Relaxed structures: Pt3SSe2Te3

In a sheet of Pt3SSe2Te3, every Pt atom was replaced by V, Zr or Mo. Each began in the structure of Pt3SSe2Te3, and the atoms and the in-plane lattice relaxed within its symmetry.

A sheet of Pt3SSe2Te3, relaxed in rev-vdW-DF2 (VASP):
9
Lattice="3.8919 0 0 -1.946 3.3705 0 0 0 25.6039" pbc="T T F"
S 0 2.247 6.268
Pt 0 0 7.422
Te 1.946 1.124 8.788
Se 0 2.247 11.203
Pt 0 0 12.492
Te 1.946 1.124 13.914
Te 0 2.247 16.695
Pt 0 0 18.086
Se 1.946 1.124 19.393

A sheet of V3SSe2Te3, spin-polarized, relaxed in rev-vdW-DF2 (VASP):
9
Lattice="3.4583 0 0 -1.7292 2.995 0 0 0 25.4577" pbc="T T F"
S 0 1.997 4.553
V 0 0 5.772
Te 1.729 0.998 7.644
Se 0 1.997 10.837
V 0 0 12.301
Te 1.729 0.998 14.128
Te 0 1.997 17.731
V 0 0 19.557
Se 1.729 0.998 21.027

A sheet of Zr3SSe2Te3, relaxed in rev-vdW-DF2 (VASP):
9
Lattice="3.8326 0 0 -1.9163 3.3191 0 0 0 26.141" pbc="T T F"
S 0 2.213 4.92
Zr 0 0 6.204
Te 1.916 1.106 8.126
Se 0 2.213 11.209
Zr 0 0 12.731
Te 1.916 1.106 14.628
Te 0 2.213 17.814
Zr 0 0 19.713
Se 1.916 1.106 21.224

A sheet of Mo3SSe2Te3, unstable to distortion according to a learned potential, relaxed in rev-vdW-DF2 (VASP):
9
Lattice="3.3535 0 0 -1.6768 2.9042 0 0 0 25.7993" pbc="T T F"
S 0 1.936 3.997
Mo 0 0 5.446
Te 1.677 0.968 7.438
Se 0 1.936 10.845
Mo 0 0 12.491
Te 1.677 0.968 14.465
Te 0 1.936 18.26
Mo 0 0 20.235
Se 1.677 0.968 21.881

A sheet of V3SSe2Te3, held on the lattice of Pt3SSe2Te3, spin-polarized, relaxed in rev-vdW-DF2 (VASP):
9
Lattice="3.8921 0 0 -1.946 3.3706 0 0 0 25.6039" pbc="T T F"
S 0 2.247 5.752
V 0 0 6.596
Te 1.946 1.124 8.36
Se 0 2.247 11.313
V 0 0 12.502
Te 1.946 1.124 14.159
Te 0 2.247 17.019
V 0 0 18.71
Se 1.946 1.124 19.851
